Computed properties of Lu4SO7 (Cm)

This crystal was derived from LuO2 (C2/m) by replacing 12.5% of the O by S in an ordered pattern.

How was it computed?
We optimised the atoms and lattice with plane-wave HSE06, keeping the symmetry. For comparison we relaxed it with r2SCAN and the machine-learned potential MACE-MPA-0+D3(BJ).

Computing times, on virtual CPUs of a shared AMD EPYC server
Method | k-points | One run
HSE06 | 4×3×4 | 74 s on 2 CPUs
r2SCAN | 7×4×7 | 2.4 min on 1 CPU
r2SCAN+D4 | 7×4×7 | 68 s on 1 CPU
MACE-MPA-0+D3(BJ) | n/a | under 1 s on 1 CPU
One run is the wall time to compute the 12-atom cell from scratch, at fixed geometry with those k-points, plus any analysis of its bands, orbitals and charges, which differs between methods. Semilocal runs correct the energies, forces and stresses of HSE06 for a coarse k-mesh, and a single run's time leaves them out.

The formation energy's elemental references include the S8 molecule. The HSE06 k-mesh is coarse, which can put its gap about 0.05 eV off.

Where are the atoms?
The crystal is monoclinic (Cm). Its primitive cell in extended XYZ format, in Å:
12
Lattice="0 3.6734 0 -7.3273 0 -0.1801 3.1632 -1.8367 6.0954" pbc="T T T"
S 0.581 0 4.952
O -2.987 1.837 5.12
O -1.088 0 0.834
O -4.908 1.837 0.814
O -4.504 0 3.213
O -1.03 1.837 3.194
O -3.157 0 2.658
O 0.301 1.837 2.62
Lu -6.189 0 1.312
Lu -2.406 1.837 1.407
Lu -1.878 0 4.645
Lu 2.281 1.837 4.722

What is known of its stability?
At 0 K, PBEsol in a DFT program finds no imaginary vibration at the zone centre, though MACE-MPA-0+D3(BJ) finds it unstable against strain. Its HSE06 energy of mixing from LuO2 and LuS2 in the C2/m structure is +211 meV/atom.

What does the calculation predict?
Method | Band gap (eV) | Formation energy (eV/atom) | Volume per atom (Å³) | Bulk modulus (GPa)
HSE06 | 4.69 | −2.678 | 13.50 | 113
r2SCAN | 3.29 | −2.837 | 13.34 | 133
MACE-MPA-0+D3(BJ) | n/a | −2.944 | 13.12 | n/a

In HSE06 the gap is indirect.